GdTe3 (Cmcm)

The starting structure is a calculated one from the Open Quantum Materials Database.

Method
rVV10: plane-wave DFT (our DFT code), gave the structure
rVV10+SOC: plane-wave DFT (VASP), at the rVV10 geometry

Computing times, on virtual CPUs of a shared AMD EPYC server
Method | k-points | One run
rVV10 (our DFT code) | 8×8×8 | 1.9 min on 2 CPUs
rVV10+SOC (VASP) | 8×8×8 | not given
r2SCAN+D3(BJ) (VASP) | 8×8×8 | not given
HSE03 (our DFT code) | 5×5×5 | 55 s on 12 CPUs
HSE06+D3(BJ) (our DFT code) | 5×5×5 | 1.9 min on 12 CPUs
One run is the wall time to compute the 8-atom cell from scratch, at fixed geometry with those k-points, plus any analysis of its bands, orbitals and charges, which differs between methods.

rVV10: This metal's shear constants change too much with the k-mesh or smearing to give. rVV10: Without U the 4f levels lie too near the Fermi level. rVV10+SOC: Without U the 4f levels lie too near the Fermi level; the spins' axis needn't be the easy one; such a functional's orbital moments tend to be too small, by 30 to 50% in metallic Fe and Co and several times over in CoO; the orbital moments and any gap depend on which of an open shell's states the run finds, which needn't be the lowest. Bulk GdTe3 was computed with parallel spins. At its relaxed geometry under rVV10, the lower of two antiparallel starts ends within 15 meV per magnetic atom, so the true order is left open. The geometry comes from the rVV10 functional, which tends to make lattice constants too large, by up to about 3%.

Structure
The crystal is orthorhombic (Cmcm). Its primitive cell in extended XYZ format, in Å:
8
Lattice="4.3999 0 0 0 0 4.3944 2.1999 -13.0945 0" pbc="T T T"
Te 2.2 -5.379 3.296
Te 4.4 -7.716 1.099
Te 4.4 -11.194 3.296
Te 2.2 -1.9 1.099
Te 4.4 -1.897 3.296
Te 2.2 -11.198 1.099
Gd 2.2 -8.633 3.296
Gd 4.4 -4.462 1.099

Properties
Method | Formation energy (eV/atom) | Spin moment per atom (μB) | Volume per atom (Å³) | Bulk modulus (GPa)
rVV10 | −0.931 | 1.74 | 31.65 | 42
rVV10+SOC | n/a | 1.73 | n/a | n/a

It has no band gap in rVV10, and the states at the Fermi level are mainly Te p.

Experiment
The measured formation enthalpy is −0.9999 eV/atom at 298 K (Imamaliyeva, 2021; it is an enthalpy at finite temperature), while rVV10 gives −0.931 eV/atom.

Stability
At 0 K, rVV10 finds no imaginary vibration at the zone centre.